BaSrScNbO6 (Cm)

BaSrScNbO6 was built from Sr2ScSbO6 (C2/m) by replacing 50% of the Sr by Ba in an ordered pattern, then replacing Sb by Nb.

We optimised the atoms and lattice with plane-wave r2SCAN in our DFT code, keeping the symmetry. We then ran the hybrid HSE06 (VASP) on the result. For comparison we relaxed it with PBEsol (our DFT code) and the machine-learned potential MACE-MPA-0+D3(BJ).

Computing times, on virtual CPUs of a shared AMD EPYC server
Method | k-points | One run
r2SCAN (our DFT code) | 6×6×6 | 1.7 min on 1 CPU
PBEsol (our DFT code) | 6×6×6 | 53 s on 1 CPU
r2SCAN (our DFT code, second run) | 6×6×6 | 50 s on 1 CPU
HSE06 (VASP) | 3×3×3 | not given
HSE06+BSE (VASP) | 5×5×5 | not given
MACE-MPA-0+D3(BJ) | n/a | under 1 s on 1 CPU
One run is the wall time to compute the 10-atom cell from scratch, at fixed geometry with those k-points, plus any analysis of its bands, orbitals and charges, which differs between methods. The time of a method with +BSE in its name includes its semilocal bands and screening, but not the run whose gap it borrows.

The crystal is monoclinic (Cm). Its primitive cell in extended XYZ format, in Å:
10
Lattice="4.9905 -2.8854 0.0087 4.9905 2.8854 0.0087 -3.3528 0 4.7091" pbc="T T T"
O 1.8 0 1.076
O 4.762 0 3.741
O 4.285 -1.373 1.286
O 2.388 1.439 3.383
O 2.388 -1.439 3.383
O 4.285 1.373 1.286
Sc 9.977 0 0.019
Ba -0.02 0 3.537
Sr 6.632 0 1.211
Nb 3.313 0 2.365

Band gap (eV): r2SCAN gives 3.38, HSE06 gives 4.40, PBEsol gives 2.95
Formation energy (eV/atom): r2SCAN gives −3.416, PBEsol gives −3.215, MACE-MPA-0+D3(BJ) gives −3.309
Volume per atom (Å³): r2SCAN gives 13.58, PBEsol gives 13.34, MACE-MPA-0+D3(BJ) gives 13.78
Long-wavelength refractive index: r2SCAN gives 2.15, PBEsol gives 2.26
Highest TO phonon at Γ (cm⁻¹): r2SCAN gives 810, PBEsol gives 799, MACE-MPA-0+D3(BJ) gives 783

In r2SCAN the gap is nearly direct; the valence edge is mainly O p; the conduction edge is mainly Nb d and Sc d. Excitons were added by the Bethe-Salpeter equation (HSE06+BSE, in VASP), on PBEsol bands moved rigidly to the gap of HSE06. In tests, such excitons' binding energies lay up to 35% above those of published calculations. The ions are held still. In a polar crystal their screening weakens the real binding, at times severalfold if it is well under 1 eV. The equation's k-mesh and limited bands can put its refractive index 5% off, or 10% near the absorption edge. HSE06's gap is often 1 to 3 eV too narrow in a wide-gap crystal, and about 1 eV in a thin film, which puts the excitons too low by as much, and an index up to 15% too high. In HSE06+BSE, the lowest direct exciton's binding energy is 0.56 eV and the mean refractive index at 589 nm is 2.31. The binding energy counts from the smallest direct gap, and that exciton is dark or weak.

At 0 K, r2SCAN finds a vibration that is very soft or unstable.